Relaxed structures: Nb2GaC

Biaxial strain was applied to Nb2GaC in the (10-10) plane. Positive strain is tensile. The atoms and the rest of the lattice relaxed, so that the only stress is the imposed one.

Nb2GaC (P63/mmc), relaxed in GAM (VASP):
{"group": "P6_3/mmc", "cell": {"a": 3.082, "c": 13.876}, "sites": [["C", "2a", 0, 0, 0], ["Ga", "2c", "1/3", "2/3", 0.25], ["Nb", "4f", "1/3", "2/3", 0.5891]]}

Nb2GaC (P63/mmc), relaxed in r2SCAN+D3(BJ)-ATM (our DFT code):
{"group": "P6_3/mmc", "cell": {"a": 3.129, "c": 13.516}, "sites": [["C", "2a", 0, 0, 0], ["Ga", "2c", "1/3", "2/3", 0.25], ["Nb", "4f", "1/3", "2/3", 0.5905]]}

Nb2GaC (P63/mmc), +0.8% biaxial strain in the (10-10) plane, relaxed in r2SCAN (our DFT code):
{"group": "Cmcm", "cell": {"a": 3.163, "b": 5.401, "c": 13.66}, "sites": [["C", "4a", 0, 0, 0], ["Ga", "4c", 0, 0.3307, 0.75], ["Nb", "8f", 0, 0.3338, 0.0899]]}

Nb2GaC (P63/mmc), +0.8% biaxial strain in the (10-10) plane, relaxed in PBEsol (our DFT code):
{"group": "Cmcm", "cell": {"a": 3.143, "b": 5.37, "c": 13.576}, "sites": [["C", "4a", 0, 0, 0], ["Ga", "4c", 0, 0.3306, 0.75], ["Nb", "8f", 0, 0.3339, 0.0895]]}

Nb2GaC (P63/mmc), +0.8% biaxial strain in the (10-10) plane, relaxed in GAM (VASP):
{"group": "Cmcm", "cell": {"a": 3.106, "b": 5.307, "c": 13.99}, "sites": [["C", "4a", 0, 0, 0], ["Ga", "4c", 0, 0.3298, 0.75], ["Nb", "8f", 0, 0.3341, 0.0888]]}

Nb2GaC (P63/mmc), +0.8% biaxial strain in the (10-10) plane, relaxed in r2SCAN+D3(BJ)-ATM (our DFT code):
{"group": "Cmcm", "cell": {"a": 3.153, "b": 5.385, "c": 13.626}, "sites": [["C", "4a", 0, 0, 0], ["Ga", "4c", 0, 0.3306, 0.75], ["Nb", "8f", 0, 0.3339, 0.0901]]}

Nb2GaC (P63/mmc), +1.6% biaxial strain in the (10-10) plane, relaxed in r2SCAN (our DFT code):
{"group": "Cmcm", "cell": {"a": 3.188, "b": 5.371, "c": 13.768}, "sites": [["C", "4a", 0, 0, 0], ["Ga", "4c", 0, 0.3283, 0.75], ["Nb", "8f", 0, 0.3344, 0.0895]]}

Nb2GaC (P63/mmc), +1.6% biaxial strain in the (10-10) plane, relaxed in PBEsol (our DFT code):
{"group": "Cmcm", "cell": {"a": 3.168, "b": 5.34, "c": 13.683}, "sites": [["C", "4a", 0, 0, 0], ["Ga", "4c", 0, 0.328, 0.75], ["Nb", "8f", 0, 0.3346, 0.0891]]}

Nb2GaC (P63/mmc), +1.6% biaxial strain in the (10-10) plane, relaxed in GAM (VASP):
{"group": "Cmcm", "cell": {"a": 3.13, "b": 5.28, "c": 14.101}, "sites": [["C", "4a", 0, 0, 0], ["Ga", "4c", 0, 0.3261, 0.75], ["Nb", "8f", 0, 0.3349, 0.0884]]}

Nb2GaC (P63/mmc), +1.6% biaxial strain in the (10-10) plane, relaxed in r2SCAN+D3(BJ)-ATM (our DFT code):
{"group": "Cmcm", "cell": {"a": 3.178, "b": 5.354, "c": 13.734}, "sites": [["C", "4a", 0, 0, 0], ["Ga", "4c", 0, 0.3281, 0.75], ["Nb", "8f", 0, 0.3344, 0.0898]]}

Nb2GaC (P63/mmc), +2.4% biaxial strain in the (10-10) plane, relaxed in r2SCAN (our DFT code):
{"group": "Cmcm", "cell": {"a": 3.213, "b": 5.341, "c": 13.877}, "sites": [["C", "4a", 0, 0, 0], ["Ga", "4c", 0, 0.3262, 0.75], ["Nb", "8f", 0, 0.3349, 0.0891]]}

Nb2GaC (P63/mmc), +2.4% biaxial strain in the (10-10) plane, relaxed in PBEsol (our DFT code):
{"group": "Cmcm", "cell": {"a": 3.193, "b": 5.311, "c": 13.791}, "sites": [["C", "4a", 0, 0, 0], ["Ga", "4c", 0, 0.3259, 0.75], ["Nb", "8f", 0, 0.3353, 0.0888]]}

Nb2GaC (P63/mmc), +2.4% biaxial strain in the (10-10) plane, relaxed in GAM (VASP):
{"group": "Cmcm", "cell": {"a": 3.155, "b": 5.252, "c": 14.212}, "sites": [["C", "4a", 0, 0, 0], ["Ga", "4c", 0, 0.3222, 0.75], ["Nb", "8f", 0, 0.3358, 0.0881]]}

Nb2GaC (P63/mmc), +2.4% biaxial strain in the (10-10) plane, relaxed in LDA (GPAW):
{"group": "Cmcm", "cell": {"a": 3.169, "b": 5.27, "c": 13.652}, "sites": [["C", "4a", 0, 0, 0], ["Ga", "4c", 0, 0.3257, 0.75], ["Nb", "8f", 0, 0.3354, 0.0888]]}

Nb2GaC (P63/mmc), +2.4% biaxial strain in the (10-10) plane, relaxed in r2SCAN+D3(BJ)-ATM (our DFT code):
{"group": "Cmcm", "cell": {"a": 3.203, "b": 5.323, "c": 13.842}, "sites": [["C", "4a", 0, 0, 0], ["Ga", "4c", 0, 0.3258, 0.75], ["Nb", "8f", 0, 0.3351, 0.0895]]}

Nb2GaC (P63/mmc), +2.4% biaxial strain in the (10-10) plane, relaxed in HSE06 (our DFT code):
{"group": "Cmcm", "cell": {"a": 3.192, "b": 5.324, "c": 13.91}, "sites": [["C", "4a", 0, 0, 0], ["Ga", "4c", 0, 0.3274, 0.75], ["Nb", "8f", 0, 0.3347, 0.0878]]}

Nb2GaC (P63/mmc), +2.4% biaxial strain in the (10-10) plane, other dimensions held, relaxed in r2SCAN (our DFT code):
{"group": "Cmcm", "cell": {"a": 3.213, "b": 5.435, "c": 13.877}, "sites": [["C", "4a", 0, 0, 0], ["Ga", "4c", 0, 0.3296, 0.75], ["Nb", "8f", 0, 0.334, 0.0884]]}

Nb2GaC (P63/mmc), +2.4% biaxial strain in the (10-10) plane, other dimensions held, relaxed in PBEsol (our DFT code):
{"group": "Cmcm", "cell": {"a": 3.193, "b": 5.4, "c": 13.791}, "sites": [["C", "4a", 0, 0, 0], ["Ga", "4c", 0, 0.3292, 0.75], ["Nb", "8f", 0, 0.3343, 0.088]]}

Nb2GaC (P63/mmc), +2.4% biaxial strain in the (10-10) plane, other dimensions held, relaxed in GAM (VASP):
{"group": "Cmcm", "cell": {"a": 3.155, "b": 5.336, "c": 14.212}, "sites": [["C", "4a", 0, 0, 0], ["Ga", "4c", 0, 0.3269, 0.75], ["Nb", "8f", 0, 0.3345, 0.0875]]}

Nb2GaC (P63/mmc), +2.4% biaxial strain in the (10-10) plane, other dimensions held, relaxed in r2SCAN+D3(BJ)-ATM (our DFT code):
{"group": "Cmcm", "cell": {"a": 3.203, "b": 5.419, "c": 13.842}, "sites": [["C", "4a", 0, 0, 0], ["Ga", "4c", 0, 0.3294, 0.75], ["Nb", "8f", 0, 0.3341, 0.0888]]}
